Relaxed structures: Hf3Zr3GaBi2

Films of Hf3Zr3GaBi2 with (10-10) faces were cut to different thicknesses. Each has the bulk's composition, and bare surfaces. Indices refer to the conventional cell of the ordered crystal (P-62m). The in-plane lattice was held at the bulk's, and all atoms relaxed.

The (10-10) surface of Hf3Zr3GaBi2 (P-62m), 6.6 Å film, relaxed in r2SCAN:
9
Lattice="3.9876 0 0 0 7.6309 0 0 0 18.1879" pbc="T T F"
Bi 0 7.572 6.727
Zr 1.994 2.238 6.838
Hf 0 4.731 7.507
Hf 0 2.05 9.094
Ga 1.994 3.951 9.094
Zr 1.994 6.887 9.094
Hf 0 4.731 10.68
Zr 1.994 2.238 11.35
Bi 0 7.572 11.461

The (10-10) surface of Hf3Zr3GaBi2 (P-62m), 6.6 Å film, relaxed in PBEsol:
9
Lattice="3.9153 0 0 0 7.5939 0 0 0 18.1879" pbc="T T F"
Bi 0 7.541 6.74
Zr 1.958 2.253 6.844
Hf 0 4.717 7.513
Hf 0 2.016 9.094
Ga 1.958 3.909 9.094
Zr 1.958 6.821 9.094
Hf 0 4.717 10.675
Zr 1.958 2.253 11.344
Bi 0 7.541 11.448

The (10-10) surface of Hf3Zr3GaBi2 (P-62m), 13.2 Å film, relaxed in r2SCAN:
18
Lattice="3.9876 0 0 0 7.6309 0 0 0 24.7651" pbc="T T F"
Bi 0 7.585 6.722
Zr 1.994 2.27 6.76
Hf 0 4.707 7.508
Zr 1.994 6.841 9.029
Hf 0 2.026 9.069
Ga 1.994 3.864 9.097
Hf 0 4.728 10.653
Bi 0 0.003 11.272
Zr 1.994 2.314 11.683
Zr 1.994 6.13 13.082
Bi 0 3.819 13.493
Hf 0 0.912 14.112
Ga 1.994 0.049 15.668
Zr 1.994 3.026 15.736
Hf 0 5.841 15.696
Hf 0 0.892 17.257
Bi 0 3.77 18.043
Zr 1.994 6.086 18.005

The (10-10) surface of Hf3Zr3GaBi2 (P-62m), 13.2 Å film, relaxed in PBEsol:
18
Lattice="3.9153 0 0 0 7.5939 0 0 0 24.7651" pbc="T T F"
Bi 0 7.558 6.735
Zr 1.958 2.299 6.784
Hf 0 4.7 7.525
Zr 1.958 6.791 9.043
Hf 0 1.991 9.075
Ga 1.958 3.833 9.12
Hf 0 4.706 10.677
Bi 0 7.591 11.273
Zr 1.958 2.298 11.691
Zr 1.958 6.094 13.074
Bi 0 3.794 13.493
Hf 0 0.909 14.088
Ga 1.958 0.036 15.645
Zr 1.958 2.994 15.723
Hf 0 5.788 15.69
Hf 0 0.903 17.24
Bi 0 3.761 18.03
Zr 1.958 6.096 17.981

The (10-10) surface of Hf3Zr3GaBi2 (P-62m), 19.7 Å film, relaxed in r2SCAN:
27
Lattice="3.9876 0 0 0 7.6309 0 0 0 31.3422" pbc="T T F"
Zr 1.994 2.264 6.745
Bi 0 7.582 6.706
Hf 0 4.703 7.493
Zr 1.994 6.838 9.014
Hf 0 2.021 9.055
Ga 1.994 3.86 9.082
Hf 0 4.727 10.636
Bi 0 0.003 11.259
Zr 1.994 2.311 11.667
Zr 1.994 6.133 13.065
Bi 0 3.82 13.472
Hf 0 0.905 14.11
Ga 1.994 0.01 15.671
Zr 1.994 3.015 15.671
Hf 0 5.841 15.671
Hf 0 0.905 17.232
Bi 0 3.82 17.87
Zr 1.994 6.133 18.277
Zr 1.994 2.311 19.675
Bi 0 0.003 20.083
Hf 0 4.727 20.707
Hf 0 2.021 22.287
Ga 1.994 3.86 22.26
Zr 1.994 6.838 22.329
Hf 0 4.703 23.849
Zr 1.994 2.264 24.597
Bi 0 7.582 24.636

The (10-10) surface of Hf3Zr3GaBi2 (P-62m), 19.7 Å film, relaxed in PBEsol:
27
Lattice="3.9153 0 0 0 7.5939 0 0 0 31.3422" pbc="T T F"
Bi 0 7.554 6.734
Zr 1.958 2.295 6.784
Hf 0 4.696 7.53
Zr 1.958 6.788 9.044
Hf 0 1.986 9.075
Ga 1.958 3.825 9.122
Hf 0 4.709 10.671
Bi 0 7.593 11.277
Zr 1.958 2.295 11.694
Zr 1.958 6.101 13.077
Bi 0 3.8 13.482
Hf 0 0.906 14.101
Ga 1.958 0.013 15.671
Zr 1.958 3.004 15.671
Hf 0 5.796 15.671
Hf 0 0.906 17.241
Bi 0 3.8 17.86
Zr 1.958 6.101 18.266
Zr 1.958 2.295 19.649
Bi 0 7.593 20.066
Hf 0 4.709 20.671
Ga 1.958 3.825 22.22
Hf 0 1.986 22.267
Zr 1.958 6.788 22.298
Hf 0 4.696 23.812
Zr 1.958 2.295 24.558
Bi 0 7.554 24.608
